Relaxed structures: BiSbTe3

Biaxial strain was applied to a sheet of BiSbTe3 in its plane. Positive strain is tensile. Only the atoms relaxed in the strained cells.

A sheet of BiSbTe3, -3% biaxial strain in its plane, relaxed in PBEsol (GPAW):
5
Lattice="4.1526 0 0 -2.0763 3.5963 0 0 0 20.4267" pbc="T T F"
Te 2.076 1.199 6.386
Bi 0 2.398 8.201
Te 0 0 10.324
Sb 2.076 1.199 12.316
Te 0 2.398 14.04

A sheet of BiSbTe3, -1.5% biaxial strain in its plane, relaxed in PBEsol (GPAW):
5
Lattice="4.2168 0 0 -2.1084 3.6519 0 0 0 20.4267" pbc="T T F"
Te 2.108 1.217 6.445
Bi 0 2.435 8.23
Te 0 0 10.322
Sb 2.108 1.217 12.287
Te 0 2.435 13.983

A sheet of BiSbTe3, +1.5% biaxial strain in its plane, relaxed in PBEsol (GPAW):
5
Lattice="4.3453 0 0 -2.1726 3.7631 0 0 0 20.4267" pbc="T T F"
Te 2.173 1.254 6.561
Bi 0 2.509 8.287
Te 0 0 10.32
Sb 2.173 1.254 12.23
Te 0 2.509 13.869

A sheet of BiSbTe3, +3% biaxial strain in its plane, relaxed in PBEsol (GPAW):
5
Lattice="4.4095 0 0 -2.2047 3.8187 0 0 0 20.4267" pbc="T T F"
Te 2.205 1.273 6.62
Bi 0 2.546 8.315
Te 0 0 10.318
Sb 2.205 1.273 12.202
Te 0 2.546 13.812
